Crystal record: Ag4AlVO6 (F222)

This crystal was built from Na4AlVO6 (F222; itself made from Na2PtO3 by substitution) by replacing Na by Ag.

VASP relaxed the cell in PBE, with PBE PAW potentials (O, Al, V_sv, Ag), a 520 eV cutoff, Gaussian smearing of 0.1 eV. That geometry also served for the hybrid HSE06 (VASP) and mBJ (VASP). A copy was also relaxed with the machine-learned potential SevenNet-l3i5.

Computing times, on virtual CPUs of a shared server
Method | k-points | One run
PBE (VASP) | 6×6×6 | 3.8 min on 16 CPUs
mBJ (VASP) | 6×6×6 | 42 min on 16 CPUs
HSE06 (VASP) | 3×3×3 | 44 min on 16 CPUs
SevenNet-l3i5 | n/a | 1.8 s on 1 CPU
One run is the wall time to compute the 24-atom cell from scratch, at fixed geometry with those k-points, plus any analysis of its bands, orbitals and charges, which differs between methods.

The cell's proportions changed by 44% as it relaxed.

data_Ag4AlVO6
_symmetry_space_group_name_H-M 'F222'
_symmetry_Int_Tables_number 22
_cell_length_a 7.872
_cell_length_b 8.223
_cell_length_c 18.464
_cell_angle_alpha 90
_cell_angle_beta 90
_cell_angle_gamma 90
loop_
_atom_site_label
_atom_site_fract_x
_atom_site_fract_y
_atom_site_fract_z
O1 0 0.3609 0
O2 0.2548 0.0658 0.1
O3 0.0008 0.1803 0.6473
O4 0.25 0.1077 0.25
Ag1 0 0 0.2372
Ag2 0 0 0.0786
Ag3 0.25 0.25 0.5135
Ag4 0.25 0.25 0.6732
Al1 0.25 0.25 0.1666
V1 0 0 0.4119

Al has 6 O at 1.93 to 2.09 Å; V has 6 O at 1.84 to 2.02 Å.

Property | Method and value
Band gap (eV) | PBE gives 0.21, HSE06 gives 1.15, mBJ gives 0.47
Formation energy (eV/atom) | PBE gives −1.168
Volume per atom (Å³) | PBE gives 12.45, SevenNet-l3i5 gives 12.54
Bulk modulus (GPa) | SevenNet-l3i5 gives 93

The PBE gap is so narrow that the bands may be crossed or inverted.

At 0 K, SevenNet-l3i5 finds no imaginary vibration at the zone centre.